Relaxed structures: Ti5Ta4Co

In Ti5Ta4Co, every Co atom was replaced by Cu, Ir or Pt. Each began in the structure of Ti5Ta4Co, and the atoms and the lattice relaxed within its symmetry.

Ti5Ta4Co (P4/mmm), relaxed in r2SCAN (VASP) (doubtful: it relaxed to a cell whose proportions differ from the given one's by over 8%):
{"group": "P4/mmm", "cell": {"a": 2.998, "c": 18.669}, "sites": [["Co", "1d", 0.5, 0.5, 0.5], ["Ta", "2h", 0.5, 0.5, 0.1064], ["Ta", "2h", 0.5, 0.5, 0.3181], ["Ti", "1a", 0, 0, 0], ["Ti", "2g", 0, 0, 0.2127], ["Ti", "2g", 0, 0, 0.4218]]}

Ti5Ta4Pt (P4/mmm), unstable to distortion according to a learned potential, relaxed in r2SCAN (VASP):
{"group": "P4/mmm", "cell": {"a": 3.214, "c": 16.464}, "sites": [["Pt", "1d", 0.5, 0.5, 0.5], ["Ta", "2h", 0.5, 0.5, 0.1026], ["Ta", "2h", 0.5, 0.5, 0.3049], ["Ti", "1a", 0, 0, 0], ["Ti", "2g", 0, 0, 0.2053], ["Ti", "2g", 0, 0, 0.4055]]}
